Relaxed structures: Ag2ZnSiS4

Hydrostatic pressure was applied to Ag2ZnSiS4. The atoms and the lattice relaxed at each pressure.

Ag2ZnSiS4 (Pc), at 1.5 GPa, relaxed in HSE06 (VASP):
{"group": "Pc", "cell": {"a": 6.399, "b": 6.543, "c": 10.116, "beta": 128.81}, "sites": [["Ag", "2a", 0.7642, 0.3209, 0.251], ["Ag", "2a", 0, 0.1523, 0.0008], ["S", "2a", 0.1838, 0.3401, 0.2814], ["S", "2a", 0.3875, 0.1244, 0.9928], ["S", "2a", 0.5927, 0.3157, 0.7266], ["S", "2a", 0.8455, 0.1998, 0.5171], ["Si", "2a", 0.5022, 0.1841, 0.5046], ["Zn", "2a", 0.2588, 0.3139, 0.758]]}

Ag2ZnSiS4 (Pc), at 1.5 GPa, relaxed in PBEsol (VASP):
{"group": "Pc", "cell": {"a": 6.34, "b": 6.466, "c": 9.958, "beta": 129.12}, "sites": [["Ag", "2a", 0.7697, 0.3233, 0.2533], ["Ag", "2a", 0.9989, 0.1499, 0.9979], ["S", "2a", 0.1748, 0.3387, 0.2743], ["S", "2a", 0.3868, 0.1309, 0.9965], ["S", "2a", 0.5965, 0.3197, 0.7313], ["S", "2a", 0.8479, 0.197, 0.5157], ["Si", "2a", 0.5009, 0.1824, 0.5044], ["Zn", "2a", 0.2593, 0.3154, 0.7587]]}

Ag2ZnSiS4 (Pc), at 1.5 GPa, relaxed in r2SCAN (VASP):
{"group": "Pc", "cell": {"a": 6.392, "b": 6.491, "c": 10.082, "beta": 128.87}, "sites": [["Ag", "2a", 0.7689, 0.3191, 0.2532], ["Ag", "2a", 0.9992, 0.154, 0.9989], ["S", "2a", 0.182, 0.3398, 0.2797], ["S", "2a", 0.3869, 0.1282, 0.9932], ["S", "2a", 0.591, 0.3171, 0.7272], ["S", "2a", 0.8465, 0.1992, 0.518], ["Si", "2a", 0.5017, 0.1834, 0.5048], ["Zn", "2a", 0.2584, 0.3141, 0.7573]]}

Ag2ZnSiS4 (Pc), at 3 GPa, relaxed in HSE06 (VASP):
{"group": "Pc", "cell": {"a": 6.366, "b": 6.49, "c": 10.047, "beta": 128.82}, "sites": [["Ag", "2a", 0.7662, 0.3199, 0.2513], ["Ag", "2a", 0.9989, 0.1531, 0.0001], ["S", "2a", 0.1829, 0.3399, 0.2803], ["S", "2a", 0.3869, 0.1256, 0.9935], ["S", "2a", 0.5929, 0.3171, 0.7272], ["S", "2a", 0.8457, 0.1998, 0.517], ["Si", "2a", 0.502, 0.184, 0.5046], ["Zn", "2a", 0.2591, 0.3135, 0.7582]]}

Ag2ZnSiS4 (Pc), at 3 GPa, relaxed in PBEsol (VASP):
{"group": "Pc", "cell": {"a": 6.315, "b": 6.415, "c": 9.898, "beta": 129.15}, "sites": [["Ag", "2a", 0.7725, 0.3221, 0.2541], ["Ag", "2a", 0.9972, 0.1495, 0.9964], ["S", "2a", 0.1742, 0.3382, 0.273], ["S", "2a", 0.3865, 0.132, 0.9974], ["S", "2a", 0.5959, 0.3213, 0.7316], ["S", "2a", 0.8479, 0.1977, 0.5161], ["Si", "2a", 0.5005, 0.1823, 0.5044], ["Zn", "2a", 0.2599, 0.3151, 0.7591]]}

Ag2ZnSiS4 (Pc), at 3 GPa, relaxed in r2SCAN (VASP):
{"group": "Pc", "cell": {"a": 6.365, "b": 6.434, "c": 10.017, "beta": 128.86}, "sites": [["Ag", "2a", 0.7736, 0.3184, 0.255], ["Ag", "2a", 0.9964, 0.1541, 0.9957], ["S", "2a", 0.1814, 0.3385, 0.2778], ["S", "2a", 0.3878, 0.1298, 0.995], ["S", "2a", 0.5892, 0.319, 0.727], ["S", "2a", 0.8469, 0.1994, 0.5185], ["Si", "2a", 0.5014, 0.1833, 0.5047], ["Zn", "2a", 0.2581, 0.3137, 0.7584]]}

Ag2ZnSiS4 (Pc), at 6 GPa, relaxed in HSE06 (VASP):
{"group": "Pc", "cell": {"a": 6.314, "b": 6.389, "c": 9.927, "beta": 128.85}, "sites": [["Ag", "2a", 0.7723, 0.3174, 0.2532], ["Ag", "2a", 0.9953, 0.1533, 0.9969], ["S", "2a", 0.1816, 0.3387, 0.2777], ["S", "2a", 0.3864, 0.1281, 0.9955], ["S", "2a", 0.592, 0.3204, 0.7277], ["S", "2a", 0.8459, 0.2005, 0.5175], ["Si", "2a", 0.5014, 0.1837, 0.5047], ["Zn", "2a", 0.2598, 0.3129, 0.7589]]}

Ag2ZnSiS4 (Pc), at 6 GPa, relaxed in PBEsol (VASP):
{"group": "Pc", "cell": {"a": 6.283, "b": 6.302, "c": 9.808, "beta": 129.26}, "sites": [["Ag", "2a", 0.7848, 0.318, 0.2605], ["Ag", "2a", 0.9901, 0.1461, 0.9878], ["S", "2a", 0.1721, 0.3336, 0.2682], ["S", "2a", 0.3885, 0.1364, 0.0011], ["S", "2a", 0.5911, 0.3261, 0.7299], ["S", "2a", 0.8481, 0.2, 0.5193], ["Si", "2a", 0.4981, 0.1814, 0.5039], ["Zn", "2a", 0.2619, 0.3163, 0.7615]]}

Ag2ZnSiS4 (Pc), at 6 GPa, relaxed in r2SCAN (VASP):
{"group": "Pc", "cell": {"a": 6.33, "b": 6.301, "c": 9.933, "beta": 128.94}, "sites": [["Ag", "2a", 0.7885, 0.3159, 0.2643], ["Ag", "2a", 0.9886, 0.1517, 0.9847], ["S", "2a", 0.1782, 0.3304, 0.2722], ["S", "2a", 0.3919, 0.1377, 0.9998], ["S", "2a", 0.5821, 0.3232, 0.7241], ["S", "2a", 0.8479, 0.2002, 0.5225], ["Si", "2a", 0.4986, 0.1804, 0.5039], ["Zn", "2a", 0.2589, 0.3176, 0.7606]]}
